Relaxed structures: ScBiSb2Se2Te4

Biaxial strain was applied to ScBiSb2Se2Te4 in the (010) plane. Positive strain is tensile. Indices refer to the conventional cell of the ordered crystal (Pm). The atoms and the rest of the lattice relaxed, so that the only stress is the imposed one.

ScBiSb2Se2Te4 (Pm), relaxed in vdW-DF-C09 (SIESTA):
{"group": "Pm", "cell": {"a": 7.303, "b": 4.155, "c": 10.131, "beta": 104.33}, "sites": [["Bi", "1a", 0.8959, 0, 0.684], ["Sb", "1b", 0.389, 0.5, 0.6816], ["Sb", "1b", 0.5926, 0.5, 0.3024], ["Sc", "1a", 0.1204, 0, 0.3339], ["Se", "1a", 0.4761, 0, 0.4899], ["Se", "1b", 0.0141, 0.5, 0.4786], ["Te", "1a", 0.2931, 0, 0.8673], ["Te", "1a", 0.7362, 0, 0.1468], ["Te", "1b", 0.2007, 0.5, 0.1511], ["Te", "1b", 0.7819, 0.5, 0.8644]]}

ScBiSb2Se2Te4 (Pm), +0.5% biaxial strain in the (010) plane, relaxed in r2SCAN+D3(BJ) (our DFT code):
{"group": "Pm", "cell": {"a": 7.362, "b": 4.144, "c": 10.516, "beta": 103.94}, "sites": [["Bi", "1a", 0.893, 0, 0.6825], ["Sb", "1b", 0.3835, 0.5, 0.6691], ["Sb", "1b", 0.5929, 0.5, 0.3067], ["Sc", "1a", 0.1241, 0, 0.3408], ["Se", "1a", 0.4743, 0, 0.4928], ["Se", "1b", 0.0222, 0.5, 0.4846], ["Te", "1a", 0.2856, 0, 0.8459], ["Te", "1a", 0.7365, 0, 0.1625], ["Te", "1b", 0.2126, 0.5, 0.1656], ["Te", "1b", 0.7752, 0.5, 0.8495]]}

ScBiSb2Se2Te4 (Pm), +0.5% biaxial strain in the (010) plane, relaxed in rVV10 (our DFT code):
{"group": "Pm", "cell": {"a": 7.491, "b": 4.226, "c": 10.472, "beta": 104.19}, "sites": [["Bi", "1a", 0.8947, 0, 0.6849], ["Sb", "1b", 0.386, 0.5, 0.6758], ["Sb", "1b", 0.5916, 0.5, 0.3014], ["Sc", "1a", 0.1239, 0, 0.3386], ["Se", "1a", 0.4744, 0, 0.4912], ["Se", "1b", 0.0194, 0.5, 0.4819], ["Te", "1a", 0.2881, 0, 0.8557], ["Te", "1a", 0.7374, 0, 0.1547], ["Te", "1b", 0.2064, 0.5, 0.1592], ["Te", "1b", 0.7782, 0.5, 0.8567]]}

ScBiSb2Se2Te4 (Pm), +0.5% biaxial strain in the (010) plane, relaxed in vdW-DF-C09 (SIESTA):
{"group": "Pm", "cell": {"a": 7.338, "b": 4.145, "c": 10.187, "beta": 104.3}, "sites": [["Bi", "1a", 0.8951, 0, 0.6834], ["Sb", "1b", 0.3883, 0.5, 0.6805], ["Sb", "1b", 0.5929, 0.5, 0.3028], ["Sc", "1a", 0.1215, 0, 0.3349], ["Se", "1a", 0.476, 0, 0.49], ["Se", "1b", 0.0149, 0.5, 0.4792], ["Te", "1a", 0.2912, 0, 0.8652], ["Te", "1a", 0.7376, 0, 0.1484], ["Te", "1b", 0.2022, 0.5, 0.1528], ["Te", "1b", 0.7803, 0.5, 0.8629]]}

ScBiSb2Se2Te4 (Pm), +1% biaxial strain in the (010) plane, relaxed in r2SCAN+D3(BJ) (our DFT code):
{"group": "Pm", "cell": {"a": 7.398, "b": 4.136, "c": 10.569, "beta": 103.94}, "sites": [["Bi", "1a", 0.8922, 0, 0.6823], ["Sb", "1b", 0.3821, 0.5, 0.668], ["Sb", "1b", 0.5933, 0.5, 0.3071], ["Sc", "1a", 0.1254, 0, 0.3416], ["Se", "1a", 0.4738, 0, 0.493], ["Se", "1b", 0.0235, 0.5, 0.4848], ["Te", "1a", 0.2835, 0, 0.8442], ["Te", "1a", 0.7377, 0, 0.164], ["Te", "1b", 0.2146, 0.5, 0.1671], ["Te", "1b", 0.7738, 0.5, 0.848]]}

ScBiSb2Se2Te4 (Pm), +1% biaxial strain in the (010) plane, relaxed in rVV10 (our DFT code):
{"group": "Pm", "cell": {"a": 7.529, "b": 4.215, "c": 10.525, "beta": 104.19}, "sites": [["Bi", "1a", 0.8941, 0, 0.6849], ["Sb", "1b", 0.3848, 0.5, 0.6747], ["Sb", "1b", 0.5918, 0.5, 0.3015], ["Sc", "1a", 0.1251, 0, 0.3394], ["Se", "1a", 0.4741, 0, 0.4914], ["Se", "1b", 0.0205, 0.5, 0.4822], ["Te", "1a", 0.2863, 0, 0.8541], ["Te", "1a", 0.7385, 0, 0.1559], ["Te", "1b", 0.2081, 0.5, 0.1605], ["Te", "1b", 0.7766, 0.5, 0.8554]]}

ScBiSb2Se2Te4 (Pm), +1% biaxial strain in the (010) plane, relaxed in vdW-DF-C09 (SIESTA):
{"group": "Pm", "cell": {"a": 7.375, "b": 4.134, "c": 10.238, "beta": 104.3}, "sites": [["Bi", "1a", 0.8948, 0, 0.6834], ["Sb", "1b", 0.3877, 0.5, 0.6796], ["Sb", "1b", 0.593, 0.5, 0.3026], ["Sc", "1a", 0.1222, 0, 0.3357], ["Se", "1a", 0.4758, 0, 0.49], ["Se", "1b", 0.0155, 0.5, 0.4796], ["Te", "1a", 0.29, 0, 0.8638], ["Te", "1a", 0.7385, 0, 0.1493], ["Te", "1b", 0.2035, 0.5, 0.1541], ["Te", "1b", 0.7789, 0.5, 0.8618]]}

ScBiSb2Se2Te4 (Pm), +1.5% biaxial strain in the (010) plane, relaxed in r2SCAN+D3(BJ) (our DFT code):
{"group": "Pm", "cell": {"a": 7.435, "b": 4.129, "c": 10.621, "beta": 103.94}, "sites": [["Bi", "1a", 0.8915, 0, 0.682], ["Sb", "1b", 0.3806, 0.5, 0.6668], ["Sb", "1b", 0.5937, 0.5, 0.3076], ["Sc", "1a", 0.1266, 0, 0.3424], ["Se", "1a", 0.4733, 0, 0.4932], ["Se", "1b", 0.025, 0.5, 0.485], ["Te", "1a", 0.2815, 0, 0.8424], ["Te", "1a", 0.7388, 0, 0.1657], ["Te", "1b", 0.2166, 0.5, 0.1685], ["Te", "1b", 0.7725, 0.5, 0.8465]]}

ScBiSb2Se2Te4 (Pm), +1.5% biaxial strain in the (010) plane, relaxed in rVV10 (our DFT code):
{"group": "Pm", "cell": {"a": 7.566, "b": 4.205, "c": 10.577, "beta": 104.19}, "sites": [["Bi", "1a", 0.8934, 0, 0.6848], ["Sb", "1b", 0.3834, 0.5, 0.6736], ["Sb", "1b", 0.5921, 0.5, 0.3017], ["Sc", "1a", 0.1264, 0, 0.3402], ["Se", "1a", 0.4738, 0, 0.4916], ["Se", "1b", 0.0218, 0.5, 0.4825], ["Te", "1a", 0.2845, 0, 0.8525], ["Te", "1a", 0.7397, 0, 0.1573], ["Te", "1b", 0.2098, 0.5, 0.1618], ["Te", "1b", 0.7752, 0.5, 0.8541]]}

ScBiSb2Se2Te4 (Pm), +1.5% biaxial strain in the (010) plane, relaxed in vdW-DF-C09 (SIESTA):
{"group": "Pm", "cell": {"a": 7.411, "b": 4.121, "c": 10.289, "beta": 104.3}, "sites": [["Bi", "1a", 0.894, 0, 0.6833], ["Sb", "1b", 0.3865, 0.5, 0.6788], ["Sb", "1b", 0.5936, 0.5, 0.3026], ["Sc", "1a", 0.1234, 0, 0.3364], ["Se", "1a", 0.4758, 0, 0.4901], ["Se", "1b", 0.0161, 0.5, 0.4799], ["Te", "1a", 0.2881, 0, 0.8625], ["Te", "1a", 0.7402, 0, 0.1504], ["Te", "1b", 0.2053, 0.5, 0.1553], ["Te", "1b", 0.777, 0.5, 0.8607]]}

ScBiSb2Se2Te4 (Pm), +1.5% biaxial strain in the (010) plane, other dimensions held, relaxed in r2SCAN+D3(BJ) (our DFT code):
{"group": "Pm", "cell": {"a": 7.435, "b": 4.152, "c": 10.621, "beta": 103.94}, "sites": [["Bi", "1a", 0.892, 0, 0.6819], ["Sb", "1b", 0.3809, 0.5, 0.6664], ["Sb", "1b", 0.5932, 0.5, 0.308], ["Sc", "1a", 0.1263, 0, 0.3425], ["Se", "1a", 0.4728, 0, 0.4932], ["Se", "1b", 0.0251, 0.5, 0.485], ["Te", "1a", 0.2822, 0, 0.8417], ["Te", "1a", 0.7381, 0, 0.1665], ["Te", "1b", 0.216, 0.5, 0.1691], ["Te", "1b", 0.7735, 0.5, 0.8458]]}

ScBiSb2Se2Te4 (Pm), +1.5% biaxial strain in the (010) plane, other dimensions held, relaxed in rVV10 (our DFT code):
{"group": "Pm", "cell": {"a": 7.566, "b": 4.237, "c": 10.577, "beta": 104.19}, "sites": [["Bi", "1a", 0.8939, 0, 0.6847], ["Sb", "1b", 0.3837, 0.5, 0.6731], ["Sb", "1b", 0.5917, 0.5, 0.3021], ["Sc", "1a", 0.1259, 0, 0.3404], ["Se", "1a", 0.4732, 0, 0.4916], ["Se", "1b", 0.022, 0.5, 0.4825], ["Te", "1a", 0.2853, 0, 0.8516], ["Te", "1a", 0.7388, 0, 0.1582], ["Te", "1b", 0.2092, 0.5, 0.1626], ["Te", "1b", 0.7762, 0.5, 0.8534]]}

ScBiSb2Se2Te4 (Pm), +1.5% biaxial strain in the (010) plane, other dimensions held, relaxed in vdW-DF-C09 (SIESTA):
{"group": "Pm", "cell": {"a": 7.411, "b": 4.155, "c": 10.289, "beta": 104.3}, "sites": [["Bi", "1a", 0.8946, 0, 0.6827], ["Sb", "1b", 0.3872, 0.5, 0.6782], ["Sb", "1b", 0.5929, 0.5, 0.3031], ["Sc", "1a", 0.1228, 0, 0.3368], ["Se", "1a", 0.4753, 0, 0.4902], ["Se", "1b", 0.0163, 0.5, 0.4801], ["Te", "1a", 0.2892, 0, 0.8611], ["Te", "1a", 0.7391, 0, 0.1516], ["Te", "1b", 0.2043, 0.5, 0.1566], ["Te", "1b", 0.7784, 0.5, 0.8596]]}
